Relaxed structures: SnSb2Te4

In a sheet of SnSb2Te4, one Sn atom in 4 was replaced by Ga or In. All runs used one cell of 28 atoms, in which the atoms and the in-plane lattice relaxed.

A sheet of SnSb2Te4, relaxed in LDA (VASP):
28
Lattice="8.5276 0 0 -4.2638 7.3851 0 0 0 24.1057" pbc="T T F"
Te 0 0 6.576
Te 4.264 0 6.576
Te -2.132 3.693 6.576
Te 2.132 3.693 6.576
Sb 2.132 1.231 8.229
Sb 6.396 1.231 8.229
Sb 0 4.923 8.229
Sb 4.264 4.923 8.229
Te 0 2.462 10.187
Te 4.264 2.462 10.187
Te -2.132 6.154 10.187
Te 2.132 6.154 10.187
Sn 0 0 12.053
Sn 4.264 0 12.053
Sn -2.132 3.693 12.053
Sn 2.132 3.693 12.053
Te 2.132 1.231 13.918
Te 6.396 1.231 13.918
Te 0 4.923 13.918
Te 4.264 4.923 13.918
Sb 0 2.462 15.877
Sb 4.264 2.462 15.877
Sb -2.132 6.154 15.877
Sb 2.132 6.154 15.877
Te 0 0 17.529
Te 4.264 0 17.529
Te -2.132 3.693 17.529
Te 2.132 3.693 17.529

Ga substituting for Sn in a sheet of SnSb2Te4, 1 in 4, relaxed in LDA (VASP):
28
Lattice="8.4823 0 0 -4.2411 7.3459 0 0 0 24.1057" pbc="T T F"
Te 0 0 6.569
Te -2.086 3.693 6.627
Te 2.086 3.693 6.627
Te 0 7.306 6.627
Sb 2.111 1.219 8.261
Sb 6.371 1.219 8.261
Sb 4.241 4.908 8.261
Sb 0 4.897 8.373
Te 4.241 2.449 10.187
Te 0 2.372 10.264
Te -2.187 6.16 10.264
Te 2.187 6.16 10.264
Ga 0 0 12.053
Sn 4.241 0 12.053
Sn -2.121 3.673 12.053
Sn 2.121 3.673 12.053
Te 2.054 1.186 13.841
Te 6.428 1.186 13.841
Te 4.241 4.974 13.841
Te 0 4.897 13.919
Sb 4.241 2.449 15.732
Sb 0 2.438 15.845
Sb -2.13 6.127 15.845
Sb 2.13 6.127 15.845
Te 0 0 17.536
Te 4.241 0.04 17.479
Te 2.155 3.653 17.479
Te 6.327 3.653 17.479

In substituting for Sn in a sheet of SnSb2Te4, 1 in 4, relaxed in LDA (VASP):
28
Lattice="8.5283 0 0 -4.2641 7.3857 0 0 0 24.1057" pbc="T T F"
Te 0 0 6.584
Te -2.129 3.695 6.608
Te 2.129 3.695 6.608
Te 0 7.382 6.608
Sb 2.127 1.228 8.255
Sb 6.401 1.228 8.255
Sb 0 4.924 8.267
Sb 4.264 4.93 8.255
Te 0 2.445 10.221
Te 4.264 2.462 10.189
Te -2.147 6.163 10.221
Te 2.147 6.163 10.221
In 0 0 12.053
Sn 4.264 0 12.053
Sn -2.132 3.693 12.053
Sn 2.132 3.693 12.053
Te 2.117 1.223 13.884
Te 6.411 1.223 13.884
Te 0 4.924 13.917
Te 4.264 4.941 13.884
Sb 4.264 2.462 15.839
Sb 0 2.456 15.85
Sb -2.137 6.158 15.85
Sb 2.137 6.158 15.85
Te 0 0 17.522
Te 4.264 0.003 17.498
Te 2.135 3.691 17.498
Te 6.393 3.691 17.498
